Crystal record: GdInN2 (R-3m)

The starting structure is that of GdN (Fm-3m), with half of the Gd replaced by In in one ordered arrangement.

Method
Structure relaxed by PBE in the program VASP. Also run on that structure: the hybrid HSE06+D3(BJ) (VASP). Relaxed separately: the machine-learned potential PET-OMat-S.

Computing times, on virtual CPUs of a shared server
Method | k-points | Work | Runs | Total CPU time
PBE (VASP) | 4×4×1 or 9×9×9 | 4 cells of 4 to 16 atoms, relaxed | 24 | 54 h
r2SCAN (VASP) | 4×4×1 or 9×9×9 | 2 cells of 4 to 8 atoms, relaxed | 23 | 11 h
HSE06+D3(BJ) (VASP) | 3×2×1 or 5×5×5 | 4 cells of 4 to 16 atoms, fixed geometry | 4 | 20 h
PET-OMat-S | n/a | 4 cells of 4 to 16 atoms, relaxed, some with phonons and elastic constants | 39 | 0.3 min
This crystal was computed as one of a series. A total includes any relaxation, mostly from another method's geometry, and further runs for band edges, spin states, other properties or references, whose cells and meshes can differ.

The HSE06+D3(BJ) k-mesh misses a band edge, which was reached by a step of 0.09 eV along the PBE bands. PBE: Without U the 4f levels lie too near the Fermi level. HSE06+D3(BJ): An open 4f shell can settle in one of several states. The spins were started parallel, and another order may lie lower.

Structure
The crystal is trigonal (R-3m). Its primitive cell in JSON:
{"lattice_angstrom": [[-1.7415, 3.0164, 0.0], [1.7415, 3.0164, 0.0], [-1.7415, -1.0054, -5.4203]], "species": ["N", "N", "In", "Gd"], "fractional": [[0.7511, 0.4978, 0.7467], [0.2489, 0.5022, 0.2533], [0.5, 0.0, 0.5], [0.0, 0.0, 0.0]]}

Stability
At 0 K, PET-OMat-S finds no imaginary vibration in a supercell of 16 atoms.

Properties
Property | Method and value
Band gap (eV) | PBE gives 0.91, HSE06+D3(BJ) gives 2.08
Formation energy (eV/atom) | PBE gives −0.658, PET-OMat-S gives −0.712
Spin moment per atom (μB) | PBE gives 1.75, HSE06+D3(BJ) gives 1.75
Volume per atom (Å³) | PBE gives 14.24, PET-OMat-S gives 14.26

In PBE the valence edge is mainly N p; the conduction edge is mainly In s and N s. r2SCAN in the program VASP disagrees on the formation energy, giving −0.896 eV/atom.